Relaxed structures: LaPdAs

Films of LaPdAs with (11-20) faces were cut to different thicknesses. Each has the bulk's composition, and bare surfaces. The in-plane lattice was held at the bulk's, and all atoms relaxed.

The (11-20) surface of LaPdAs (P63/mmc), 4.4 Å film, relaxed in r2SCAN (VASP):
12
Lattice="8.0052 0 0 0 7.6317 0 0 0 15.1817" pbc="T T F"
As 2.001 1.429 6.405
As 6.004 6.203 6.405
Pd 6.004 1.17 6.563
Pd 2.001 6.462 6.563
La 0 3.816 6.862
La 4.003 3.816 6.862
La 0 0 8.32
La 4.003 0 8.32
Pd 2.001 2.646 8.618
Pd 6.004 4.986 8.618
As 6.004 2.387 8.777
As 2.001 5.245 8.777

The (11-20) surface of LaPdAs (P63/mmc), 4.4 Å film, relaxed in PBEsol (Quantum ESPRESSO):
12
Lattice="7.8821 0 0 0 7.5712 0 0 0 15.1817" pbc="T T F"
As 1.971 1.385 6.386
As 5.912 6.186 6.386
Pd 5.912 1.187 6.588
Pd 1.971 6.384 6.588
La 0 3.786 6.85
La 3.941 3.786 6.85
La 0 0 8.331
La 3.941 0 8.331
Pd 1.971 2.599 8.594
Pd 5.912 4.973 8.594
As 5.912 2.401 8.796
As 1.971 5.171 8.796

The (11-20) surface of LaPdAs (P63/mmc), 6.5 Å film, relaxed in r2SCAN (VASP):
18
Lattice="8.0052 0 0 0 7.6317 0 0 0 17.3634" pbc="T T F"
As 2.001 1.469 6.348
As 6.004 6.163 6.348
La 0 3.816 6.624
La 4.003 3.816 6.624
Pd 6.004 1.068 6.767
Pd 2.001 6.564 6.767
La 0 0 8.682
La 4.003 0 8.682
Pd 2.001 2.464 8.682
As 6.004 2.652 8.682
As 2.001 4.979 8.682
Pd 6.004 5.168 8.682
Pd 6.004 1.068 10.596
Pd 2.001 6.564 10.596
La 0 3.816 10.739
La 4.003 3.816 10.739
As 2.001 1.469 11.015
As 6.004 6.163 11.015

The (11-20) surface of LaPdAs (P63/mmc), 6.5 Å film, relaxed in PBEsol (Quantum ESPRESSO):
18
Lattice="7.8821 0 0 0 7.5712 0 0 0 17.3634" pbc="T T F"
As 1.971 1.43 6.361
As 5.912 6.141 6.361
La 0 3.786 6.634
La 3.941 3.786 6.634
Pd 5.912 1.087 6.764
Pd 1.971 6.484 6.764
La 0 0 8.682
La 3.941 0 8.682
Pd 1.971 2.423 8.682
As 5.912 2.647 8.682
As 1.971 4.924 8.682
Pd 5.912 5.148 8.682
Pd 5.912 1.087 10.599
Pd 1.971 6.484 10.599
La 0 3.786 10.73
La 3.941 3.786 10.73
As 1.971 1.43 11.002
As 5.912 6.141 11.002

The (11-20) surface of LaPdAs (P63/mmc), 8.7 Å film, relaxed in r2SCAN (VASP):
24
Lattice="8.0052 0 0 0 7.6317 0 0 0 19.5451" pbc="T T F"
As 2.001 1.477 6.381
As 6.004 6.155 6.381
Pd 6.004 1.078 6.667
La 0 3.816 6.688
La 4.003 3.816 6.688
Pd 2.001 6.554 6.667
La 0 0 8.531
La 4.003 0 8.531
As 6.004 2.595 8.658
As 2.001 5.037 8.658
Pd 2.001 2.504 8.751
Pd 6.004 5.128 8.751
Pd 6.004 1.312 10.794
Pd 2.001 6.32 10.794
As 2.001 1.221 10.887
As 6.004 6.411 10.887
La 0 3.816 11.014
La 4.003 3.816 11.014
La 0 0 12.857
La 4.003 0 12.857
Pd 2.001 2.738 12.878
Pd 6.004 4.893 12.878
As 6.004 2.339 13.164
As 2.001 5.293 13.164

The (11-20) surface of LaPdAs (P63/mmc), 8.7 Å film, relaxed in PBEsol (Quantum ESPRESSO):
24
Lattice="7.8821 0 0 0 7.5712 0 0 0 19.5451" pbc="T T F"
As 1.971 1.438 6.392
As 5.912 6.134 6.392
Pd 5.912 1.093 6.684
La 0 3.786 6.703
La 3.941 3.786 6.703
Pd 1.971 6.479 6.684
La 0 0 8.549
La 3.941 0 8.549
Pd 1.971 2.481 8.737
As 5.912 2.579 8.68
As 1.971 4.992 8.68
Pd 5.912 5.091 8.737
Pd 5.912 1.305 10.808
Pd 1.971 6.266 10.808
As 1.971 1.206 10.865
As 5.912 6.365 10.865
La 0 3.786 10.996
La 3.941 3.786 10.996
La 0 0 12.843
La 3.941 0 12.843
Pd 1.971 2.693 12.861
Pd 5.912 4.878 12.861
As 5.912 2.348 13.153
As 1.971 5.223 13.153
